Relaxed structures: TiB

Biaxial strain was applied to TiB in the (010) plane. Positive strain is tensile. The atoms and the rest of the lattice relaxed, so that the only stress is the imposed one.

TiB (Pnma), relaxed in rVV10 (our DFT code):
{"group": "Pnma", "cell": {"a": 6.124, "b": 3.054, "c": 4.574}, "sites": [["B", "4c", 0.0298, 0.25, 0.5982], ["Ti", "4c", 0.1772, 0.25, 0.1218]]}

TiB (Pnma), -2.4% biaxial strain in the (010) plane, relaxed in r2SCAN (our DFT code):
{"group": "Pnma", "cell": {"a": 5.958, "b": 3.068, "c": 4.447}, "sites": [["B", "4c", 0.0308, 0.25, 0.6023], ["Ti", "4c", 0.1771, 0.25, 0.1216]]}

TiB (Pnma), -2.4% biaxial strain in the (010) plane, relaxed in PBEsol (VASP):
{"group": "Pnma", "cell": {"a": 5.916, "b": 3.057, "c": 4.417}, "sites": [["B", "4c", 0.0309, 0.25, 0.6027], ["Ti", "4c", 0.1768, 0.25, 0.1211]]}

TiB (Pnma), -2.4% biaxial strain in the (010) plane, relaxed in rVV10 (our DFT code):
{"group": "Pnma", "cell": {"a": 5.978, "b": 3.077, "c": 4.465}, "sites": [["B", "4c", 0.0305, 0.25, 0.601], ["Ti", "4c", 0.1767, 0.25, 0.121]]}

TiB (Pnma), -2.4% biaxial strain in the (010) plane, relaxed in HSE06 (our DFT code):
{"group": "Pnma", "cell": {"a": 5.929, "b": 3.056, "c": 4.424}, "sites": [["B", "4c", 0.0308, 0.25, 0.6036], ["Ti", "4c", 0.1775, 0.25, 0.1219]]}

TiB (Pnma), -1.2% biaxial strain in the (010) plane, relaxed in r2SCAN (our DFT code):
{"group": "Pnma", "cell": {"a": 6.031, "b": 3.057, "c": 4.501}, "sites": [["B", "4c", 0.0304, 0.25, 0.601], ["Ti", "4c", 0.1773, 0.25, 0.122]]}

TiB (Pnma), -1.2% biaxial strain in the (010) plane, relaxed in PBEsol (VASP):
{"group": "Pnma", "cell": {"a": 5.988, "b": 3.045, "c": 4.472}, "sites": [["B", "4c", 0.0306, 0.25, 0.6015], ["Ti", "4c", 0.1771, 0.25, 0.1214]]}

TiB (Pnma), -1.2% biaxial strain in the (010) plane, relaxed in rVV10 (our DFT code):
{"group": "Pnma", "cell": {"a": 6.051, "b": 3.065, "c": 4.519}, "sites": [["B", "4c", 0.0302, 0.25, 0.5996], ["Ti", "4c", 0.1769, 0.25, 0.1213]]}

TiB (Pnma), -1.2% biaxial strain in the (010) plane, relaxed in HSE06 (our DFT code):
{"group": "Pnma", "cell": {"a": 6.001, "b": 3.045, "c": 4.479}, "sites": [["B", "4c", 0.0305, 0.25, 0.6024], ["Ti", "4c", 0.1777, 0.25, 0.1222]]}

TiB (Pnma), +1.2% biaxial strain in the (010) plane, relaxed in r2SCAN (our DFT code):
{"group": "Pnma", "cell": {"a": 6.177, "b": 3.038, "c": 4.611}, "sites": [["B", "4c", 0.0297, 0.25, 0.5982], ["Ti", "4c", 0.1779, 0.25, 0.1231]]}

TiB (Pnma), +1.2% biaxial strain in the (010) plane, relaxed in PBEsol (VASP):
{"group": "Pnma", "cell": {"a": 6.134, "b": 3.024, "c": 4.58}, "sites": [["B", "4c", 0.0299, 0.25, 0.599], ["Ti", "4c", 0.1777, 0.25, 0.1225]]}

TiB (Pnma), +1.2% biaxial strain in the (010) plane, relaxed in rVV10 (our DFT code):
{"group": "Pnma", "cell": {"a": 6.198, "b": 3.044, "c": 4.629}, "sites": [["B", "4c", 0.0293, 0.25, 0.5967], ["Ti", "4c", 0.1775, 0.25, 0.1224]]}

TiB (Pnma), +1.2% biaxial strain in the (010) plane, relaxed in HSE06 (our DFT code):
{"group": "Pnma", "cell": {"a": 6.147, "b": 3.026, "c": 4.588}, "sites": [["B", "4c", 0.0298, 0.25, 0.5998], ["Ti", "4c", 0.1782, 0.25, 0.1233]]}

TiB (Pnma), +2.4% biaxial strain in the (010) plane, relaxed in r2SCAN (our DFT code):
{"group": "Pnma", "cell": {"a": 6.251, "b": 3.03, "c": 4.665}, "sites": [["B", "4c", 0.0292, 0.25, 0.5967], ["Ti", "4c", 0.1782, 0.25, 0.1239]]}

TiB (Pnma), +2.4% biaxial strain in the (010) plane, relaxed in PBEsol (VASP):
{"group": "Pnma", "cell": {"a": 6.207, "b": 3.015, "c": 4.634}, "sites": [["B", "4c", 0.0295, 0.25, 0.5977], ["Ti", "4c", 0.178, 0.25, 0.1233]]}

TiB (Pnma), +2.4% biaxial strain in the (010) plane, relaxed in rVV10 (our DFT code):
{"group": "Pnma", "cell": {"a": 6.272, "b": 3.034, "c": 4.684}, "sites": [["B", "4c", 0.0289, 0.25, 0.5952], ["Ti", "4c", 0.1778, 0.25, 0.1232]]}

TiB (Pnma), +2.4% biaxial strain in the (010) plane, relaxed in HSE06 (our DFT code):
{"group": "Pnma", "cell": {"a": 6.22, "b": 3.017, "c": 4.642}, "sites": [["B", "4c", 0.0295, 0.25, 0.5985], ["Ti", "4c", 0.1784, 0.25, 0.124]]}

TiB (Pnma), +2.4% biaxial strain in the (010) plane, other dimensions held, relaxed in r2SCAN (our DFT code):
{"group": "Pnma", "cell": {"a": 6.251, "b": 3.047, "c": 4.665}, "sites": [["B", "4c", 0.0292, 0.25, 0.5968], ["Ti", "4c", 0.1783, 0.25, 0.124]]}

TiB (Pnma), +2.4% biaxial strain in the (010) plane, other dimensions held, relaxed in PBEsol (VASP):
{"group": "Pnma", "cell": {"a": 6.207, "b": 3.034, "c": 4.634}, "sites": [["B", "4c", 0.0294, 0.25, 0.5977], ["Ti", "4c", 0.1781, 0.25, 0.1234]]}

TiB (Pnma), +2.4% biaxial strain in the (010) plane, other dimensions held, relaxed in rVV10 (our DFT code):
{"group": "Pnma", "cell": {"a": 6.272, "b": 3.054, "c": 4.684}, "sites": [["B", "4c", 0.0289, 0.25, 0.5952], ["Ti", "4c", 0.1778, 0.25, 0.1233]]}

TiB (Pnma), +2.4% biaxial strain in the (010) plane, other dimensions held, relaxed in HSE06 (our DFT code):
{"group": "Pnma", "cell": {"a": 6.22, "b": 3.035, "c": 4.642}, "sites": [["B", "4c", 0.0294, 0.25, 0.5985], ["Ti", "4c", 0.1785, 0.25, 0.1241]]}
